Relaxed structures: CuSn2As3

Shear strain was applied to CuSn2As3 between [100] and [010]. The strain is the decrease of the right angle between them, in hundredths of a radian. Indices refer to the conventional cell of the ordered crystal (Cc). On the cubic axes of the simpler crystal in which Cu and Sn aren't told apart, [010] is of the type <110> and [100] is of the type <211>. Only the atoms relaxed in the strained cells.

CuSn2As3 (Cc), relaxed in PBEsol (GPAW):
{"group": "Cc", "cell": {"a": 7.199, "b": 12.461, "c": 7.203, "beta": 109.97}, "sites": [["As", "4a", 0.089, 0.0673, 0.3447], ["As", "4a", 0.1039, 0.237, 0.8764], ["As", "4a", 0.148, 0.4169, 0.3756], ["Cu", "4a", 0.4999, 0.4191, 0.4998], ["Sn", "4a", 0.4746, 0.0817, 0.4842], ["Sn", "4a", 0.4934, 0.2552, 0.9851]]}

CuSn2As3 (Cc), relaxed in SOGGA11 (VASP):
{"group": "Cc", "cell": {"a": 7.19, "b": 12.472, "c": 7.265, "beta": 109.91}, "sites": [["As", "4a", 0.3512, 0.0863, 0.1277], ["As", "4a", 0.3975, 0.2557, 0.6296], ["As", "4a", 0.4134, 0.4381, 0.1507], ["Cu", "4a", 0.4945, 0.4101, 0.4914], ["Sn", "4a", 0.0066, 0.2418, 0.5184], ["Sn", "4a", 0.028, 0.4234, 0.0163]]}

CuSn2As3 (Cc), +1.5% shear strain between [100] and [010], relaxed in r2SCAN (VASP):
12
Lattice="3.5594 -6.2181 0.0088 3.6528 6.2724 0.009 -2.4482 -0.0185 6.8062" pbc="T T T"
Cu 3.561 -5.205 0.008
As -0.179 0.854 2.351
As 3.735 -1.018 2.559
As 3.461 3.302 2.568
Sn 2.345 -3.165 3.318
Sn 2.245 1.046 3.309
Cu 2.418 5.271 3.408
As -1.424 -0.871 5.751
As 2.197 -3.268 5.974
As 2.523 1.042 5.963
Sn 1.001 -1.014 6.713
Sn 1.172 3.198 6.719

CuSn2As3 (Cc), +1.5% shear strain between [100] and [010], relaxed in PBEsol (GPAW):
12
Lattice="3.5527 -6.2034 -0.0001 3.6459 6.2576 -0.0001 -2.4604 -0.0185 6.7703" pbc="T T T"
Cu 3.561 -5.184 0.001
As -0.199 0.834 2.334
As 3.732 -1.02 2.543
As 3.44 3.299 2.547
Sn 2.332 -3.159 3.285
Sn 2.233 1.038 3.278
Cu 2.407 5.251 3.382
As -1.447 -0.852 5.718
As 2.172 -3.265 5.935
As 2.519 1.043 5.928
Sn 0.987 -1.006 6.663
Sn 1.154 3.193 6.668

CuSn2As3 (Cc), +1.5% shear strain between [100] and [010], relaxed in SOGGA11 (VASP):
12
Lattice="3.5484 -6.209 -0.0044 3.6415 6.2631 -0.0045 -2.4658 -0.0185 6.8336" pbc="T T T"
Cu 3.574 -5.077 0.055
As -0.219 0.771 2.388
As 3.741 -1.06 2.533
As 3.44 3.214 2.528
Sn 2.337 -3.196 3.286
Sn 2.218 0.979 3.306
Cu 2.42 5.151 3.467
As -1.49 -0.79 5.801
As 2.164 -3.18 5.942
As 2.519 1.078 5.962
Sn 0.951 -0.947 6.714
Sn 1.15 3.229 6.706

CuSn2As3 (Cc), +3% shear strain between [100] and [010], relaxed in r2SCAN (VASP):
12
Lattice="3.5127 -6.191 0.0087 3.6995 6.2995 0.0091 -2.4482 -0.0371 6.8062" pbc="T T T"
Cu 3.524 -5.168 0.012
As -0.169 0.85 2.353
As 3.725 -1.001 2.558
As 3.48 3.324 2.566
Sn 2.317 -3.144 3.319
Sn 2.254 1.066 3.311
Cu 2.455 5.298 3.405
As -1.433 -0.884 5.749
As 2.178 -3.256 5.975
As 2.533 1.05 5.964
Sn 0.993 -1.002 6.712
Sn 1.199 3.211 6.717

CuSn2As3 (Cc), +3% shear strain between [100] and [010], relaxed in PBEsol (GPAW):
12
Lattice="3.5061 -6.1764 -0.0001 3.6925 6.2846 -0.0001 -2.4604 -0.037 6.7703" pbc="T T T"
Cu 3.523 -5.146 0.003
As -0.189 0.829 2.336
As 3.726 -1.004 2.543
As 3.459 3.32 2.545
Sn 2.305 -3.137 3.286
Sn 2.241 1.059 3.278
Cu 2.446 5.279 3.382
As -1.457 -0.865 5.717
As 2.153 -3.253 5.936
As 2.527 1.05 5.929
Sn 0.978 -0.994 6.663
Sn 1.18 3.205 6.667

CuSn2As3 (Cc), +3% shear strain between [100] and [010], relaxed in SOGGA11 (VASP):
12
Lattice="3.5019 -6.1819 -0.0043 3.6881 6.2902 -0.0045 -2.4658 -0.037 6.8336" pbc="T T T"
Cu 3.534 -5.041 0.055
As -0.2 0.774 2.388
As 3.739 -1.043 2.529
As 3.459 3.24 2.53
Sn 2.312 -3.168 3.285
Sn 2.233 1.002 3.31
Cu 2.464 5.194 3.464
As -1.51 -0.81 5.799
As 2.142 -3.172 5.941
As 2.524 1.075 5.967
Sn 0.934 -0.941 6.712
Sn 1.173 3.235 6.708

CuSn2As3 (Cc), +4.5% shear strain between [100] and [010], relaxed in r2SCAN (VASP):
12
Lattice="3.466 -6.1639 0.0085 3.7462 6.3266 0.0092 -2.4482 -0.0556 6.8062" pbc="T T T"
Cu 3.485 -5.133 0.014
As -0.159 0.846 2.355
As 3.718 -0.984 2.558
As 3.5 3.346 2.564
Sn 2.291 -3.121 3.32
Sn 2.263 1.087 3.311
Cu 2.495 5.326 3.403
As -1.443 -0.897 5.746
As 2.157 -3.244 5.977
As 2.54 1.058 5.964
Sn 0.983 -0.99 6.712
Sn 1.224 3.223 6.716

CuSn2As3 (Cc), +4.5% shear strain between [100] and [010], relaxed in PBEsol (GPAW):
12
Lattice="3.4595 -6.1493 -0.0001 3.7391 6.3117 -0.0001 -2.4604 -0.0555 6.7703" pbc="T T T"
Cu 3.484 -5.107 0.007
As -0.178 0.826 2.338
As 3.72 -0.987 2.542
As 3.479 3.341 2.541
Sn 2.279 -3.114 3.288
Sn 2.25 1.08 3.28
Cu 2.488 5.308 3.38
As -1.469 -0.879 5.714
As 2.131 -3.241 5.936
As 2.536 1.056 5.929
Sn 0.968 -0.982 6.664
Sn 1.204 3.216 6.665

CuSn2As3 (Cc), +4.5% shear strain between [100] and [010], relaxed in SOGGA11 (VASP):
12
Lattice="3.4553 -6.1548 -0.0042 3.7346 6.3173 -0.0046 -2.4658 -0.0556 6.8336" pbc="T T T"
Cu 3.492 -4.999 0.056
As -0.184 0.769 2.389
As 3.736 -1.03 2.526
As 3.48 3.26 2.529
Sn 2.287 -3.146 3.285
Sn 2.247 1.02 3.312
Cu 2.507 5.225 3.463
As -1.527 -0.822 5.797
As 2.121 -3.159 5.941
As 2.53 1.08 5.97
Sn 0.919 -0.929 6.711
Sn 1.197 3.248 6.707
